Crystal record: Pb3NBi (P63/mmc)

This crystal was derived from Sr3NBi (P63/mmc) by replacing Sr by Pb.

Method
The geometry is from r2SCAN (VASP, 520 eV cutoff) under symmetry constraints. Single-point runs followed with mTASK (VASP). Values from PBEsol (VASP) and the machine-learned potential PET-OMAD-S follow a separate relaxation.

Computing times, on virtual CPUs of a shared Intel Xeon server
Method | k-points | One run
r2SCAN (VASP) | 5×5×5 | not given
r2SCAN (GPAW) | 5×5×5 | 6.4 min on 8 CPUs
PBEsol (VASP) | 5×5×5 | not given
mTASK (VASP) | 5×5×5 | not given
HSE06 (VASP) | 3×3×3 | not given
PET-OMAD-S | n/a | under 1 s on 1 CPU
One run is the wall time to compute the 10-atom cell from scratch, at fixed geometry with those k-points, plus any analysis of its bands, orbitals and charges, which differs between methods.

mTASK is a more strongly nonlocal form of the meta-GGA TASK, made for the gaps of low-dimensional materials. The density of states is a broadened average over interpolated bands, and can be 20% or more from the value at the Fermi level itself.

Structure
{"space_group": "P63/mmc (No. 194)", "abc_angstrom": [6.987, 6.987, 6.222], "angles": [90, 90, 120], "sites": [["N", "2a", 0, 0, 0], ["Pb", "6h", 0.161, 0.322, 0.25], ["Bi", "2d", 0.6667, 0.3333, 0.25]]}

Properties
Formation energy (eV/atom): r2SCAN gives 0.216, PBEsol gives 0.212, PET-OMAD-S gives 0.249
Volume per atom (Å³): r2SCAN gives 26.30, PBEsol gives 25.20, PET-OMAD-S gives 25.41
Bulk modulus (GPa): PET-OMAD-S gives 45
Density of states within 0.4 eV of E_F (states/eV per atom): r2SCAN gives 0.28, PBEsol gives 0.32, mTASK gives 0.23

It has no band gap in r2SCAN, and the states at the Fermi level are mainly Bi p and Pb p.

Stability
At 0 K, PET-OMAD-S finds no imaginary vibration in a supercell of 80 atoms. In r2SCAN it is unstable against its elements.